Relaxed structures: AuAsTe4

Hydrostatic pressure was applied to AuAsTe4. The atoms and the lattice relaxed at each pressure.

AuAsTe4 (C2/m), relaxed in r2SCAN+SOC (our DFT code):
{"group": "C2/m", "cell": {"a": 12.842, "b": 4.232, "c": 7.186, "beta": 123.73}, "sites": [["As", "2d", 0, 0.5, 0.5], ["Au", "2a", 0, 0, 0], ["Te", "4i", 0.1461, 0, 0.4705], ["Te", "4i", 0.1476, 0.5, 0.9861]]}

AuAsTe4 (C2/m), relaxed in SCAN+rVV10 (VASP):
{"group": "C2/m", "cell": {"a": 12.561, "b": 4.189, "c": 7.116, "beta": 124.16}, "sites": [["As", "2d", 0, 0.5, 0.5], ["Au", "2a", 0, 0, 0], ["Te", "4i", 0.1488, 0.5, 0.9901], ["Te", "4i", 0.1491, 0, 0.4744]]}

AuAsTe4 (C2/m), relaxed in HSE06 (our DFT code):
{"group": "C2/m", "cell": {"a": 12.683, "b": 4.224, "c": 7.127, "beta": 123.8}, "sites": [["As", "2d", 0, 0.5, 0.5], ["Au", "2a", 0, 0, 0], ["Te", "4i", 0.1469, 0, 0.4735], ["Te", "4i", 0.1485, 0.5, 0.9867]]}

AuAsTe4 (C2/m), at 1.5 GPa, relaxed in r2SCAN (our DFT code):
{"group": "C2/m", "cell": {"a": 12.698, "b": 4.208, "c": 7.136, "beta": 123.81}, "sites": [["As", "2d", 0, 0.5, 0.5], ["Au", "2a", 0, 0, 0], ["Te", "4i", 0.1482, 0.5, 0.9871], ["Te", "4i", 0.1482, 0, 0.4752]]}

AuAsTe4 (C2/m), at 1.5 GPa, relaxed in PBEsol (our DFT code):
{"group": "C2/m", "cell": {"a": 12.499, "b": 4.18, "c": 7.043, "beta": 123.57}, "sites": [["As", "2d", 0, 0.5, 0.5], ["Au", "2a", 0, 0, 0], ["Te", "4i", 0.1485, 0.5, 0.9881], ["Te", "4i", 0.1491, 0, 0.4765]]}

AuAsTe4 (C2/m), at 1.5 GPa, relaxed in HSE06 (our DFT code):
{"group": "C2/m", "cell": {"a": 12.597, "b": 4.193, "c": 7.073, "beta": 123.75}, "sites": [["As", "2d", 0, 0.5, 0.5], ["Au", "2a", 0, 0, 0], ["Te", "4i", 0.148, 0, 0.4758], ["Te", "4i", 0.1488, 0.5, 0.9873]]}

AuAsTe4 (C2/m), at 3 GPa, relaxed in r2SCAN (our DFT code):
{"group": "C2/m", "cell": {"a": 12.606, "b": 4.182, "c": 7.083, "beta": 123.73}, "sites": [["As", "2d", 0, 0.5, 0.5], ["Au", "2a", 0, 0, 0], ["Te", "4i", 0.1487, 0.5, 0.9874], ["Te", "4i", 0.1489, 0, 0.4763]]}

AuAsTe4 (C2/m), at 3 GPa, relaxed in PBEsol (our DFT code):
{"group": "C2/m", "cell": {"a": 12.405, "b": 4.16, "c": 6.984, "beta": 123.37}, "sites": [["As", "2d", 0, 0.5, 0.5], ["Au", "2a", 0, 0, 0], ["Te", "4i", 0.149, 0.5, 0.9882], ["Te", "4i", 0.1496, 0, 0.4774]]}

AuAsTe4 (C2/m), at 3 GPa, relaxed in HSE06 (our DFT code):
{"group": "C2/m", "cell": {"a": 12.514, "b": 4.166, "c": 7.023, "beta": 123.65}, "sites": [["As", "2d", 0, 0.5, 0.5], ["Au", "2a", 0, 0, 0], ["Te", "4i", 0.1489, 0, 0.4776], ["Te", "4i", 0.1489, 0.5, 0.9875]]}

AuAsTe4 (C2/m), at 4.5 GPa, relaxed in r2SCAN (our DFT code):
{"group": "C2/m", "cell": {"a": 12.523, "b": 4.159, "c": 7.035, "beta": 123.65}, "sites": [["As", "2d", 0, 0.5, 0.5], ["Au", "2a", 0, 0, 0], ["Te", "4i", 0.1491, 0.5, 0.9876], ["Te", "4i", 0.1494, 0, 0.4773]]}

AuAsTe4 (C2/m), at 4.5 GPa, relaxed in PBEsol (our DFT code):
{"group": "C2/m", "cell": {"a": 12.315, "b": 4.142, "c": 6.928, "beta": 123.17}, "sites": [["As", "2d", 0, 0.5, 0.5], ["Au", "2a", 0, 0, 0], ["Te", "4i", 0.1493, 0.5, 0.9882], ["Te", "4i", 0.15, 0, 0.4782]]}

AuAsTe4 (C2/m), at 4.5 GPa, relaxed in HSE06 (our DFT code):
{"group": "C2/m", "cell": {"a": 12.435, "b": 4.144, "c": 6.97, "beta": 123.48}, "sites": [["As", "2d", 0, 0.5, 0.5], ["Au", "2a", 0, 0, 0], ["Te", "4i", 0.1493, 0.5, 0.9876], ["Te", "4i", 0.1494, 0, 0.4785]]}

AuAsTe4 (C2/m), at 6 GPa, relaxed in r2SCAN (our DFT code):
{"group": "C2/m", "cell": {"a": 12.447, "b": 4.137, "c": 6.987, "beta": 123.52}, "sites": [["As", "2d", 0, 0.5, 0.5], ["Au", "2a", 0, 0, 0], ["Te", "4i", 0.1494, 0.5, 0.9877], ["Te", "4i", 0.1499, 0, 0.478]]}

AuAsTe4 (C2/m), at 6 GPa, relaxed in PBEsol (our DFT code):
{"group": "C2/m", "cell": {"a": 12.23, "b": 4.126, "c": 6.868, "beta": 122.85}, "sites": [["As", "2d", 0, 0.5, 0.5], ["Au", "2a", 0, 0, 0], ["Te", "4i", 0.1496, 0.5, 0.9881], ["Te", "4i", 0.1504, 0, 0.4792]]}

AuAsTe4 (C2/m), at 6 GPa, relaxed in r2SCAN+SOC (our DFT code):
{"group": "C2/m", "cell": {"a": 12.478, "b": 4.129, "c": 6.986, "beta": 123.48}, "sites": [["As", "2d", 0, 0.5, 0.5], ["Au", "2a", 0, 0, 0], ["Te", "4i", 0.1493, 0, 0.4766], ["Te", "4i", 0.1493, 0.5, 0.9876]]}

AuAsTe4 (C2/m), at 6 GPa, relaxed in SCAN+rVV10 (VASP):
{"group": "C2/m", "cell": {"a": 12.242, "b": 4.11, "c": 6.924, "beta": 123.66}, "sites": [["As", "2d", 0, 0.5, 0.5], ["Au", "2a", 0, 0, 0], ["Te", "4i", 0.1502, 0.5, 0.9902], ["Te", "4i", 0.1504, 0, 0.4772]]}

AuAsTe4 (C2/m), at 6 GPa, relaxed in HSE06 (our DFT code):
{"group": "C2/m", "cell": {"a": 12.351, "b": 4.125, "c": 6.921, "beta": 123.29}, "sites": [["As", "2d", 0, 0.5, 0.5], ["Au", "2a", 0, 0, 0], ["Te", "4i", 0.1495, 0.5, 0.9875], ["Te", "4i", 0.15, 0, 0.4797]]}
